Crystal record: FeMoB2 (Amm2)

FeMoB2 was derived from CrB (Cmcm) by replacing 50% of the Cr by Mo in an ordered pattern, then replacing Cr by Fe.

Method
Structure relaxed by r2SCAN in the program VASP. Also run on that structure: LDA (GPAW). Relaxed separately: PBEsol (Quantum ESPRESSO) and the machine-learned potential SevenNet-0.

Computing times, on virtual CPUs of a shared Intel Xeon server
Method | k-points | One run
r2SCAN (VASP) | 12×13×13 | not given
r2SCAN (GPAW) | 12×13×13 | 4.2 min on 8 CPUs
PBEsol (Quantum ESPRESSO) | 12×13×13 | not given
LDA (GPAW) | 12×13×13 | 6.2 min on 2 CPUs
r2SCAN+SOC (VASP) | 12×13×13 | not given
mBEEF (VASP) | 12×13×13 | not given
RPA@PBEsol (VASP) | n/a | not given
SevenNet-0 | n/a | under 1 s on 1 CPU
PBEsol+DMFT (w2dynamics) | 16×16×16 | not given
One run is the wall time to compute the 4-atom cell from scratch, at fixed geometry with those k-points, plus any analysis of its bands, orbitals and charges, which differs between methods. The RPA's time for a cell covers about twenty starts of its program, on the primitive cell and several k-meshes, which count as one run. DMFT's k-points and times are for primitive cells, which can have fewer atoms, and one run covers its bands and all the iterations of its loop.

r2SCAN tends to overstate a metal's moments. The Fermi velocity is from interpolated bands, which at times puts it 10 to 20% too low. The density of states is a broadened average over interpolated bands, and can be 20% or more from the value at the Fermi level itself. Bulk FeMoB2 was computed with parallel spins. At its relaxed geometry under PBEsol, the lower of two antiparallel starts ends within 15 meV per magnetic atom, so the true order is left open. That test may not hold for r2SCAN, which finds much larger moments.

Structure
The crystal is orthorhombic (Amm2). Its primitive cell in extended XYZ format, in Å:
4
Lattice="0 0 3.0293 -1.5482 -4.0074 0 1.5482 -4.0074 0" pbc="T T T"
B 0 -4.487 0.757
B 0 -3.469 2.272
Fe 0 -6.897 0.757
Mo 0 -1.176 2.272

Stability
At 0 K, SevenNet-0 finds no imaginary vibration in a supercell of 64 atoms. The RPA's numerical error is about 5 meV per atom in a crystal with a clear gap and 15 in one without (40 in a magnetic metal), or at times three times that, so it doesn't resolve smaller differences. Its formation energies count from magnetic elements whose own energies can be 0.1 to 0.2 eV per atom off. In RPA@PBEsol (VASP), at the r2SCAN geometry and so with some strain energy, this crystal's formation energy from the elements is −0.349 eV/atom.

Properties
Property | r2SCAN | PBEsol | SevenNet-0 | LDA
Formation energy (eV/atom) | −0.343 | −0.429 | −0.482 | n/a
Spin moment per atom (μB) | 0.59 | 0.42 | n/a | 0.40
Volume per atom (Å³) | 9.40 | 9.12 | 9.46 | n/a
Bulk modulus (GPa) | n/a | n/a | 250 | n/a
Density of states at E_F (states/eV per atom) | 0.39 | 0.56 | n/a | 0.66
Mean Fermi velocity (10⁵ m/s) | 4.1 | 3.3 | n/a | 3.0

It has no band gap in r2SCAN, and the states at the Fermi level are mainly Fe d and Mo d. Dynamical mean-field theory (PBEsol+DMFT in w2dynamics; U = 6.6 eV and J = 0.82 eV on Fe d; U = 3.2 eV and J = 0.53 eV on Mo d) describes the paramagnet at 600 K. Such results depend on U and J. The paramagnet is a metal whose quasiparticles are damped, so its mass enhancement is rough. It has a mass enhancement of 2.8 and unscreened d moments of up to 1.2 μB.